Computed properties of PbHg2ZnTe4 (P3m1)

PbHg2ZnTe4 was derived from CdHg2ZnTe4 (P3m1; itself made from CdTe by substitution) by replacing Cd by Pb.

r2SCAN: meta-GGA DFT (our DFT code), gave the structure
G0W0@HSE06: many-body GW (VASP), at the r2SCAN geometry
PBEsol: plane-wave DFT (our DFT code), relaxed for itself

Computing times, on virtual CPUs of a shared AMD EPYC server
Method | k-points | One run
r2SCAN (our DFT code) | 7×7×2 | 77 s on 1 CPU
PBEsol (our DFT code) | 7×7×2 | 34 s on 1 CPU
r2SCAN+SOC (our DFT code) | 7×7×2 | 80 s on 2 CPUs
v2-sregTM (VASP) | 7×7×2 | not given
r2SCAN0 (VASP) | 4×4×1 | not given
HSE06 (our DFT code) | 4×4×1 | 88 s on 1 CPU
G0W0@HSE06 (VASP) | 3×3×1 | not given
evGW0@r2SCAN (VASP) | 3×3×1 | not given
One run is the wall time to compute the 8-atom cell from scratch, at fixed geometry with those k-points, plus any analysis of its bands, orbitals and charges, which differs between methods. Semilocal runs correct the energies, forces and stresses of r2SCAN0 (VASP) and HSE06 (our DFT code) for a coarse k-mesh, and a single run's time leaves them out.

A machine-learned potential finds that this structure, once disturbed, distorts and gains at least 37 meV per atom. The G0W0@HSE06 k-mesh misses a band edge, which was reached by a step of 0.18 eV along the r2SCAN bands. Spin-orbit coupling is left out of the properties listed below, though the crystal holds Hg, Pb and Te. A review of the runs doubts the band gap from r2SCAN0 (VASP), G0W0@HSE06 (VASP) and evGW0@r2SCAN (VASP), as the step to a band edge, which was taken from another method's bands, may not hold here.

Method | Band gap (eV) | Formation energy (eV/atom) | Volume per atom (Å³) | Harmonic-mean electron mass (m_e)
r2SCAN | 0.41 | −0.273 | 36.21 | 0.077
G0W0@HSE06 | 0.76 | n/a | n/a | n/a
PBEsol | 0.15 | −0.165 | 35.14 | n/a

In r2SCAN the gap is nearly direct; the valence edge is mainly Te p. The self-consistent evGW0@r2SCAN in the program VASP gives a band gap of 0.57 eV. r2SCAN0 typically makes a semiconductor's gap 0.7 eV too wide. The hybrid r2SCAN0 in the program VASP disagrees on the band gap, giving 1.52 eV. mBJ in the program VASP has no result, as it failed a test of convergence.

At 0 K, r2SCAN finds a vibration that is very soft or unstable.

The crystal is trigonal, P3m1 (No. 156), with a = 4.543 Å, c = 16.203 Å. Its sites are Zn 1b (1/3, 2/3, 0.2317); Pb 1a (0, 0, 0.4976); Te 1a (0, 0, 0.1879), 1b (1/3, 2/3, 0.3990), 1a (0, 0, 0.7066), 1b (1/3, 2/3, 0.9479); Hg 1a (0, 0, 0.0090), 1b (1/3, 2/3, 0.7703).